Relaxed structures: CuInS2

Hydrostatic pressure was applied to CuInS2. The atoms and the lattice relaxed at each pressure.

CuInS2 (I-42d), relaxed in HSE06 (VASP):
{"group": "I-42d", "cell": {"a": 5.545, "c": 11.183}, "sites": [["Cu", "4a", 0, 0, 0], ["In", "4b", 0, 0, 0.5], ["S", "8d", 0.229, 0.75, 0.125]]}

CuInS2 (I-42d), relaxed in LDA (VASP):
{"group": "I-42d", "cell": {"a": 5.435, "c": 10.946}, "sites": [["Cu", "4a", 0, 0, 0], ["In", "4b", 0, 0, 0.5], ["S", "8d", 0.2164, 0.75, 0.125]]}

CuInS2 (I-42d), at 1.5 GPa, relaxed in HSE06 (VASP):
{"group": "I-42d", "cell": {"a": 5.5, "c": 11.108}, "sites": [["Cu", "4a", 0, 0, 0], ["In", "4b", 0, 0, 0.5], ["S", "8d", 0.2274, 0.75, 0.125]]}

CuInS2 (I-42d), at 1.5 GPa, relaxed in PBEsol (GPAW):
{"group": "I-42d", "cell": {"a": 5.453, "c": 10.994}, "sites": [["Cu", "4a", 0, 0, 0], ["In", "4b", 0, 0, 0.5], ["S", "8d", 0.2183, 0.75, 0.125]]}

CuInS2 (I-42d), at 3 GPa, relaxed in HSE06 (VASP):
{"group": "I-42d", "cell": {"a": 5.463, "c": 11.047}, "sites": [["Cu", "4a", 0, 0, 0], ["In", "4b", 0, 0, 0.5], ["S", "8d", 0.2262, 0.75, 0.125]]}

CuInS2 (I-42d), at 3 GPa, relaxed in PBEsol (GPAW):
{"group": "I-42d", "cell": {"a": 5.42, "c": 10.935}, "sites": [["Cu", "4a", 0, 0, 0], ["In", "4b", 0, 0, 0.5], ["S", "8d", 0.2177, 0.75, 0.125]]}

CuInS2 (I-42d), at 4.5 GPa, relaxed in HSE06 (VASP):
{"group": "I-42d", "cell": {"a": 5.422, "c": 10.983}, "sites": [["Cu", "4a", 0, 0, 0], ["In", "4b", 0, 0, 0.5], ["S", "8d", 0.225, 0.75, 0.125]]}

CuInS2 (I-42d), at 4.5 GPa, relaxed in PBEsol (GPAW):
{"group": "I-42d", "cell": {"a": 5.39, "c": 10.882}, "sites": [["Cu", "4a", 0, 0, 0], ["In", "4b", 0, 0, 0.5], ["S", "8d", 0.2172, 0.75, 0.125]]}

CuInS2 (I-42d), at 6 GPa, relaxed in HSE06 (VASP):
{"group": "I-42d", "cell": {"a": 5.401, "c": 10.949}, "sites": [["Cu", "4a", 0, 0, 0], ["In", "4b", 0, 0, 0.5], ["S", "8d", 0.2242, 0.75, 0.125]]}

CuInS2 (I-42d), at 6 GPa, relaxed in PBEsol (GPAW):
{"group": "I-42d", "cell": {"a": 5.362, "c": 10.833}, "sites": [["Cu", "4a", 0, 0, 0], ["In", "4b", 0, 0, 0.5], ["S", "8d", 0.2167, 0.75, 0.125]]}

CuInS2 (I-42d), at 6 GPa, relaxed in r2SCAN (VASP):
{"group": "I-42d", "cell": {"a": 5.39, "c": 10.896}, "sites": [["Cu", "4a", 0, 0, 0], ["In", "4b", 0, 0, 0.5], ["S", "8d", 0.2187, 0.75, 0.125]]}

CuInS2 (I-42d), at 6 GPa, relaxed in LDA (VASP):
{"group": "I-42d", "cell": {"a": 5.32, "c": 10.736}, "sites": [["Cu", "4a", 0, 0, 0], ["In", "4b", 0, 0, 0.5], ["S", "8d", 0.2146, 0.75, 0.125]]}
